Relaxed structures: SnWS2Se2

In SnWS2Se2, every Sn atom was replaced by Pd or Pb. Each began in the structure of SnWS2Se2, and the atoms and the lattice relaxed within its symmetry.

SnWS2Se2 (P-3m1), unstable to distortion according to a learned potential, relaxed in r2SCAN+rVV10 (VASP):
{"group": "P-3m1", "cell": {"a": 3.531, "c": 12.194}, "sites": [["S", "2d", "1/3", "2/3", 0.1241], ["Se", "2d", "1/3", "2/3", 0.6284], ["Sn", "1a", 0, 0, 0], ["W", "1b", 0, 0, 0.5]]}

SnWS2Se2 (P-3m1), unstable to distortion according to a learned potential, relaxed in vdW-DF3-opt1 (Quantum ESPRESSO):
{"group": "P-3m1", "cell": {"a": 3.522, "c": 11.952}, "sites": [["S", "2d", "1/3", "2/3", 0.1288], ["Se", "2d", "1/3", "2/3", 0.6321], ["Sn", "1a", 0, 0, 0], ["W", "1b", 0, 0, 0.5]]}

PdWS2Se2 (P-3m1), unstable to distortion according to a learned potential, relaxed in rev-vdW-DF2 (VASP):
{"group": "P-3m1", "cell": {"a": 3.436, "c": 11.407}, "sites": [["Pd", "1a", 0, 0, 0], ["S", "2d", "1/3", "2/3", 0.1154], ["Se", "2d", "1/3", "2/3", 0.6437], ["W", "1b", 0, 0, 0.5]]}

PdWS2Se2 (P-3m1), unstable to distortion according to a learned potential, relaxed in vdW-DF3-opt1 (Quantum ESPRESSO):
{"group": "P-3m1", "cell": {"a": 3.431, "c": 11.279}, "sites": [["Pd", "1a", 0, 0, 0], ["S", "2d", "1/3", "2/3", 0.1166], ["Se", "2d", "1/3", "2/3", 0.6444], ["W", "1b", 0, 0, 0.5]]}

PbWS2Se2 (P-3m1), unstable to distortion according to a learned potential, relaxed in rev-vdW-DF2 (VASP):
{"group": "P-3m1", "cell": {"a": 3.601, "c": 11.881}, "sites": [["Pb", "1a", 0, 0, 0], ["S", "2d", "1/3", "2/3", 0.1396], ["Se", "2d", "1/3", "2/3", 0.6311], ["W", "1b", 0, 0, 0.5]]}

PbWS2Se2 (P-3m1), unstable to distortion according to a learned potential, relaxed in vdW-DF3-opt1 (Quantum ESPRESSO):
{"group": "P-3m1", "cell": {"a": 3.584, "c": 11.789}, "sites": [["Pb", "1a", 0, 0, 0], ["S", "2d", "1/3", "2/3", 0.1403], ["Se", "2d", "1/3", "2/3", 0.6318], ["W", "1b", 0, 0, 0.5]]}

PbWS2Se2 (P-3m1), held on the lattice of SnWS2Se2, relaxed in r2SCAN+rVV10 (VASP):
{"group": "P-3m1", "cell": {"a": 3.531, "c": 12.201}, "sites": [["Pb", "1a", 0, 0, 0], ["S", "2d", "1/3", "2/3", 0.1351], ["Se", "2d", "1/3", "2/3", 0.6286], ["W", "1b", 0, 0, 0.5]]}

PbWS2Se2 (P-3m1), held on the lattice of SnWS2Se2, relaxed in rev-vdW-DF2 (VASP):
{"group": "P-3m1", "cell": {"a": 3.536, "c": 12.044}, "sites": [["Pb", "1a", 0, 0, 0], ["S", "2d", "1/3", "2/3", 0.1399], ["Se", "2d", "1/3", "2/3", 0.6322], ["W", "1b", 0, 0, 0.5]]}

PbWS2Se2 (P-3m1), held on the lattice of SnWS2Se2, relaxed in vdW-DF3-opt1 (Quantum ESPRESSO):
{"group": "P-3m1", "cell": {"a": 3.522, "c": 11.953}, "sites": [["Pb", "1a", 0, 0, 0], ["S", "2d", "1/3", "2/3", 0.1405], ["Se", "2d", "1/3", "2/3", 0.6327], ["W", "1b", 0, 0, 0.5]]}
